Relaxed structures: MgCdSe2

In MgCdSe2, every Se atom was replaced by S or Te. Each began in the structure of MgCdSe2, and the atoms and the lattice relaxed within its symmetry.

MgCdSe2 (P4/mmm), relaxed in PBEsol (GPAW):
{"group": "P4/mmm", "cell": {"a": 3.922, "c": 5.558}, "sites": [["Cd", "1d", 0.5, 0.5, 0.5], ["Mg", "1a", 0, 0, 0], ["Se", "1b", 0, 0, 0.5], ["Se", "1c", 0.5, 0.5, 0]]}

MgCdSe2 (P4/mmm), relaxed in vdW-DF3-opt2 (Quantum ESPRESSO):
{"group": "P4/mmm", "cell": {"a": 3.942, "c": 5.584}, "sites": [["Cd", "1d", 0.5, 0.5, 0.5], ["Mg", "1a", 0, 0, 0], ["Se", "1b", 0, 0, 0.5], ["Se", "1c", 0.5, 0.5, 0]]}

MgCdSe2 (P4/mmm), relaxed in rev-vdW-DF2 (VASP):
{"group": "P4/mmm", "cell": {"a": 3.962, "c": 5.613}, "sites": [["Cd", "1d", 0.5, 0.5, 0.5], ["Mg", "1a", 0, 0, 0], ["Se", "1b", 0, 0, 0.5], ["Se", "1c", 0.5, 0.5, 0]]}

MgCdSe2 (P4/mmm), relaxed in rSCAN (VASP):
{"group": "P4/mmm", "cell": {"a": 3.956, "c": 5.603}, "sites": [["Cd", "1d", 0.5, 0.5, 0.5], ["Mg", "1a", 0, 0, 0], ["Se", "1b", 0, 0, 0.5], ["Se", "1c", 0.5, 0.5, 0]]}

MgCdS2 (P4/mmm), relaxed in rev-vdW-DF2 (VASP):
{"group": "P4/mmm", "cell": {"a": 3.783, "c": 5.356}, "sites": [["Cd", "1d", 0.5, 0.5, 0.5], ["Mg", "1a", 0, 0, 0], ["S", "1b", 0, 0, 0.5], ["S", "1c", 0.5, 0.5, 0]]}

MgCdS2 (P4/mmm), relaxed in rSCAN (VASP):
{"group": "P4/mmm", "cell": {"a": 3.778, "c": 5.352}, "sites": [["Cd", "1d", 0.5, 0.5, 0.5], ["Mg", "1a", 0, 0, 0], ["S", "1b", 0, 0, 0.5], ["S", "1c", 0.5, 0.5, 0]]}

MgCdTe2 (P4/mmm), relaxed in vdW-DF3-opt2 (Quantum ESPRESSO):
{"group": "P4/mmm", "cell": {"a": 4.24, "c": 6.016}, "sites": [["Cd", "1d", 0.5, 0.5, 0.5], ["Mg", "1a", 0, 0, 0], ["Te", "1b", 0, 0, 0.5], ["Te", "1c", 0.5, 0.5, 0]]}

MgCdTe2 (P4/mmm), relaxed in rev-vdW-DF2 (VASP):
{"group": "P4/mmm", "cell": {"a": 4.253, "c": 6.035}, "sites": [["Cd", "1d", 0.5, 0.5, 0.5], ["Mg", "1a", 0, 0, 0], ["Te", "1b", 0, 0, 0.5], ["Te", "1c", 0.5, 0.5, 0]]}

MgCdTe2 (P4/mmm), relaxed in rSCAN (VASP):
{"group": "P4/mmm", "cell": {"a": 4.259, "c": 6.047}, "sites": [["Cd", "1d", 0.5, 0.5, 0.5], ["Mg", "1a", 0, 0, 0], ["Te", "1b", 0, 0, 0.5], ["Te", "1c", 0.5, 0.5, 0]]}

MgCdTe2 (P4/mmm), relaxed in HSEsol (our DFT code):
{"group": "P4/mmm", "cell": {"a": 4.206, "c": 5.965}, "sites": [["Cd", "1d", 0.5, 0.5, 0.5], ["Mg", "1a", 0, 0, 0], ["Te", "1b", 0, 0, 0.5], ["Te", "1c", 0.5, 0.5, 0]]}

MgCdS2 (P4/mmm), held on the lattice of MgCdSe2, relaxed in PBEsol (GPAW):
{"group": "P4/mmm", "cell": {"a": 3.922, "c": 5.558}, "sites": [["Cd", "1d", 0.5, 0.5, 0.5], ["Mg", "1a", 0, 0, 0], ["S", "1b", 0, 0, 0.5], ["S", "1c", 0.5, 0.5, 0]]}

MgCdS2 (P4/mmm), held on the lattice of MgCdSe2, relaxed in rev-vdW-DF2 (VASP):
{"group": "P4/mmm", "cell": {"a": 3.962, "c": 5.613}, "sites": [["Cd", "1d", 0.5, 0.5, 0.5], ["Mg", "1a", 0, 0, 0], ["S", "1b", 0, 0, 0.5], ["S", "1c", 0.5, 0.5, 0]]}

MgCdS2 (P4/mmm), held on the lattice of MgCdSe2, relaxed in rSCAN (VASP):
{"group": "P4/mmm", "cell": {"a": 3.956, "c": 5.603}, "sites": [["Cd", "1d", 0.5, 0.5, 0.5], ["Mg", "1a", 0, 0, 0], ["S", "1b", 0, 0, 0.5], ["S", "1c", 0.5, 0.5, 0]]}

MgCdS2 (P4/mmm), held on the lattice of MgCdSe2, relaxed in HSEsol (our DFT code):
{"group": "P4/mmm", "cell": {"a": 3.916, "c": 5.544}, "sites": [["Cd", "1d", 0.5, 0.5, 0.5], ["Mg", "1a", 0, 0, 0], ["S", "1b", 0, 0, 0.5], ["S", "1c", 0.5, 0.5, 0]]}
